Trigonal Sr3Nb2TiO9 from first principles

The starting structure is that of SrNbO3 (Pm-3m), with 1/3 of the Nb replaced by Ti in one ordered arrangement.

VASP relaxed the cell in PBEsol, with PBE PAW potentials (O, Ti_sv, Sr_sv, Nb_sv), a 520 eV cutoff, Gaussian smearing of 0.1 eV. A copy was also relaxed with the machine-learned potential MACE-MPA-0.

Computing times, on virtual CPUs of a shared server
Method | k-points | One run
PBEsol (VASP) | 7×7×5 | 3.9 min on 2 CPUs
MACE-MPA-0 | n/a | under 1 s on 1 CPU
One run is the wall time to compute the 15-atom cell from scratch, at fixed geometry with those k-points, plus any analysis of its bands, orbitals and charges, which differs between methods.

The density of states is a broadened average over interpolated bands, and can be 20% or more from the value at the Fermi level itself. The k-mesh alone can make changes of about 3% in the density of states, so its trend here is hardly resolved.

Trigonal, P-3m1 (No. 164), with a = 5.625 Å, c = 6.896 Å
O 3e (0, 1/2, 0), 6i (0.1654, 0.3308, 0.335)
Ti 1b (0, 0, 1/2)
Sr 2d (2/3, 1/3, 0.339), 1a (0, 0, 0)
Nb 2d (1/3, 2/3, 0.172)

Method | Formation energy (eV/atom) | Volume per atom (Å³) | Bulk modulus (GPa) | Density of states within 0.4 eV of E_F (states/eV per atom)
PBEsol | −3.095 | 12.60 | n/a | 0.22
MACE-MPA-0 | −3.047 | 13.17 | 170 | n/a

It has no band gap in PBEsol, and the states at the Fermi level are mainly Nb d and Ti d.

At 0 K, MACE-MPA-0 finds it unstable, with imaginary vibration in a supercell of 60 atoms (down to 77i cm⁻¹).